TlAu2Sb (R-3m)

This crystal was modelled from InAu2Sb (R-3m) by replacing In by Tl.

Method
The geometry is from r2SCAN (VASP, 450 eV cutoff) under symmetry constraints. Values from PBEsol (VASP) follow a separate relaxation.

Computing times, on virtual CPUs of a shared Intel Xeon server
Method | k-points | One run
r2SCAN (VASP) | 11×11×11 | not given
r2SCAN (GPAW) | 11×11×11 | 8.7 min on 8 CPUs
PBEsol (VASP) | 11×11×11 | not given
LAK (VASP) | 11×11×11 | not given
HSE06 (VASP) | 10×10×10 | not given
One run is the wall time to compute the 4-atom cell from scratch, at fixed geometry with those k-points, plus any analysis of its bands, orbitals and charges, which differs between methods. HSE06 (VASP) takes its exact exchange from every second k-point along each axis.

The thermal expansion is from quasi-harmonic theory to first order, for the perfect crystal. Against 85 measured crystals, PBEsol's mean coefficient was typically 8% off in insulators and 12% in metals, mostly too low, and one time in ten a quarter off or more. The phonons were computed in supercells, with k-meshes of their own and a smearing of 0.3 eV. The heat capacity is that of harmonic phonons and any free electrons at the static lattice, with the work of expansion. Against 97 measured crystals, PBEsol's heat capacity was typically 1.5% off, and one time in ten 5% or more.

Structure
The crystal is trigonal (R-3m). Its primitive cell in JSON:
{"lattice_angstrom": [[-2.1078, 3.6508, 0.0], [2.1078, 3.6508, 0.0], [-2.1078, -1.2169, -6.302]], "species": ["Tl", "Sb", "Au", "Au"], "fractional": [[0.0, 0.0, 0.0], [0.5, 0.0, 0.5], [0.2421, 0.5158, 0.2738], [0.7579, 0.4842, 0.7262]]}

Properties
Method | Formation energy (eV/atom) | Volume per atom (Å³) | Mean linear thermal expansion coefficient at 300 K (10⁻⁶/K) | Heat capacity at constant pressure at 300 K (J/(K·mol of atoms))
r2SCAN | −0.007 | 24.25 | n/a | n/a
PBEsol | 0.016 | 23.28 | 16.3 | 25.6

It has no band gap in r2SCAN. It has none in HSE06 either. BEEF-vdW in the program VASP disagrees on the volume per atom, giving 26.79 Å³. Local-orbital PBEsol in the program SIESTA has no result, as it relaxes the crystal to another structure.

Stability
At 0 K, PBEsol finds no imaginary vibration at the zone centre, though the machine-learned potential PET-OMAD-S finds a vibration that is very soft or unstable.